Relaxed structures: Mn3Cu3ZnAl5

A uniaxial stress strained Mn3Cu3ZnAl5 along [100]. Positive strain is tensile. The atoms and the rest of the lattice relaxed, so that the only stress is the imposed one.

Mn3Cu3ZnAl5 (P4mm), -1.6% uniaxial strain along [100], spin-polarized, relaxed in PBEsol (VASP):
{"group": "Pmm2", "cell": {"a": 2.73, "b": 2.767, "c": 20.114}, "sites": [["Al", "1a", 0, 0, 0.2484], ["Al", "1a", 0, 0, 0.4177], ["Al", "1a", 0, 0, 0.5825], ["Al", "1a", 0, 0, 0.7514], ["Al", "1a", 0, 0, 0.9166], ["Cu", "1d", 0.5, 0.5, 0.0002], ["Cu", "1d", 0.5, 0.5, 0.3331], ["Cu", "1d", 0.5, 0.5, 0.667], ["Mn", "1d", 0.5, 0.5, 0.1668], ["Mn", "1d", 0.5, 0.5, 0.5004], ["Mn", "1d", 0.5, 0.5, 0.8334], ["Zn", "1a", 0, 0, 0.0824]]}

Mn3Cu3ZnAl5 (P4mm), -0.8% uniaxial strain along [100], spin-polarized, relaxed in PBEsol (VASP):
{"group": "Pmm2", "cell": {"a": 2.753, "b": 2.772, "c": 19.948}, "sites": [["Al", "1a", 0, 0, 0.2484], ["Al", "1a", 0, 0, 0.4175], ["Al", "1a", 0, 0, 0.5826], ["Al", "1a", 0, 0, 0.7513], ["Al", "1a", 0, 0, 0.9168], ["Cu", "1d", 0.5, 0.5, 0.0004], ["Cu", "1d", 0.5, 0.5, 0.333], ["Cu", "1d", 0.5, 0.5, 0.667], ["Mn", "1d", 0.5, 0.5, 0.1668], ["Mn", "1d", 0.5, 0.5, 0.5003], ["Mn", "1d", 0.5, 0.5, 0.8334], ["Zn", "1a", 0, 0, 0.0825]]}

Mn3Cu3ZnAl5 (P4mm), +0.8% uniaxial strain along [100], spin-polarized, relaxed in PBEsol (VASP):
{"group": "Pmm2", "cell": {"a": 2.776, "b": 2.797, "c": 19.675}, "sites": [["Al", "1a", 0, 0, 0.0829], ["Al", "1a", 0, 0, 0.2488], ["Al", "1a", 0, 0, 0.4173], ["Al", "1a", 0, 0, 0.5829], ["Al", "1a", 0, 0, 0.7516], ["Cu", "1d", 0.5, 0.5, 0.333], ["Cu", "1d", 0.5, 0.5, 0.6672], ["Cu", "1d", 0.5, 0.5, 0.9993], ["Mn", "1d", 0.5, 0.5, 0.1665], ["Mn", "1d", 0.5, 0.5, 0.4998], ["Mn", "1d", 0.5, 0.5, 0.8333], ["Zn", "1a", 0, 0, 0.9176]]}

Mn3Cu3ZnAl5 (P4mm), +1.6% uniaxial strain along [100], spin-polarized, relaxed in PBEsol (VASP):
{"group": "Pmm2", "cell": {"a": 2.777, "b": 2.819, "c": 19.544}, "sites": [["Al", "1a", 0, 0, 0.0827], ["Al", "1a", 0, 0, 0.2489], ["Al", "1a", 0, 0, 0.4172], ["Al", "1a", 0, 0, 0.583], ["Al", "1a", 0, 0, 0.7516], ["Cu", "1d", 0.5, 0.5, 0.333], ["Cu", "1d", 0.5, 0.5, 0.6672], ["Cu", "1d", 0.5, 0.5, 0.9992], ["Mn", "1d", 0.5, 0.5, 0.1664], ["Mn", "1d", 0.5, 0.5, 0.4999], ["Mn", "1d", 0.5, 0.5, 0.8333], ["Zn", "1a", 0, 0, 0.9177]]}

Mn3Cu3ZnAl5 (P4mm), +1.6% uniaxial strain along [100], other dimensions held, spin-polarized, relaxed in PBEsol (VASP):
{"group": "Pmm2", "cell": {"a": 2.775, "b": 2.819, "c": 19.804}, "sites": [["Al", "1a", 0, 0, 0.0829], ["Al", "1a", 0, 0, 0.2489], ["Al", "1a", 0, 0, 0.4173], ["Al", "1a", 0, 0, 0.5828], ["Al", "1a", 0, 0, 0.7516], ["Cu", "1d", 0.5, 0.5, 0.333], ["Cu", "1d", 0.5, 0.5, 0.6671], ["Cu", "1d", 0.5, 0.5, 0.9993], ["Mn", "1d", 0.5, 0.5, 0.1665], ["Mn", "1d", 0.5, 0.5, 0.4998], ["Mn", "1d", 0.5, 0.5, 0.8332], ["Zn", "1a", 0, 0, 0.9176]]}
